Relaxed structures: ZrTiN

One point defect at a time was put into ZrTiN: N vacancy (next to 4 Ti and 2 Zr); Ti vacancy; Zr vacancy. The perfect cell has 24 atoms. Its lattice was held, and the atoms relaxed.

ZrTiN (Cmmm), relaxed in PBEsol:
{"group": "Cmmm", "cell": {"a": 6.948, "b": 7.61, "c": 3.143}, "sites": [["N", "2a", 0, 0, 0], ["N", "2c", 0, 0.5, 0.5], ["Ti", "4h", 0.1983, 0, 0.5], ["Zr", "4i", 0, 0.2924, 0]]}

A neutral N vacancy (next to 4 Ti and 2 Zr) in ZrTiN (Cmmm), 24-atom cell, relaxed in PBEsol:
{"group": "Immm", "cell": {"a": 6.948, "b": 7.61, "c": 12.573}, "sites": [["N", "2c", 0, 0, 0.5], ["N", "4i", 0, 0, 0.2542], ["N", "4j", 0, 0.5, 0.1227], ["N", "4j", 0, 0.5, 0.3739], ["Ti", "8m", 0.1987, 0, 0.3756], ["Ti", "8m", 0.2035, 0, 0.1337], ["Zr", "4g", 0, 0.2868, 0], ["Zr", "4h", 0, 0.296, 0.5], ["Zr", "8l", 0, 0.2916, 0.2487]]}

A neutral Ti vacancy in ZrTiN (Cmmm), 24-atom cell, relaxed in PBEsol:
{"group": "Imm2", "cell": {"a": 7.61, "b": 12.573, "c": 6.948}, "sites": [["N", "2a", 0, 0, 0.5047], ["N", "2b", 0, 0.5, 0.5159], ["N", "4d", 0, 0.1229, 0.9989], ["N", "4d", 0, 0.2517, 0.4912], ["N", "4d", 0, 0.3706, 0.001], ["Ti", "2a", 0, 0, 0.2017], ["Ti", "2a", 0, 0, 0.8019], ["Ti", "2b", 0, 0.5, 0.824], ["Ti", "4d", 0, 0.2423, 0.7955], ["Ti", "4d", 0, 0.2429, 0.1925], ["Zr", "8e", 0.2042, 0.3784, 0.4968], ["Zr", "8e", 0.2105, 0.1262, 0.502]]}

A neutral Zr vacancy in ZrTiN (Cmmm), 24-atom cell, relaxed in PBEsol:
{"group": "Imm2", "cell": {"a": 6.948, "b": 12.573, "c": 7.61}, "sites": [["N", "2a", 0, 0, 0.9922], ["N", "2b", 0, 0.5, 0.0022], ["N", "4d", 0, 0.1259, 0.4944], ["N", "4d", 0, 0.2523, 0.0063], ["N", "4d", 0, 0.3723, 0.5064], ["Ti", "8e", 0.1979, 0.3798, 0.9976], ["Ti", "8e", 0.201, 0.1264, 0.9995], ["Zr", "2a", 0, 0, 0.2881], ["Zr", "2a", 0, 0, 0.7035], ["Zr", "2b", 0, 0.5, 0.6978], ["Zr", "4d", 0, 0.2462, 0.7128], ["Zr", "4d", 0, 0.2532, 0.2978]]}
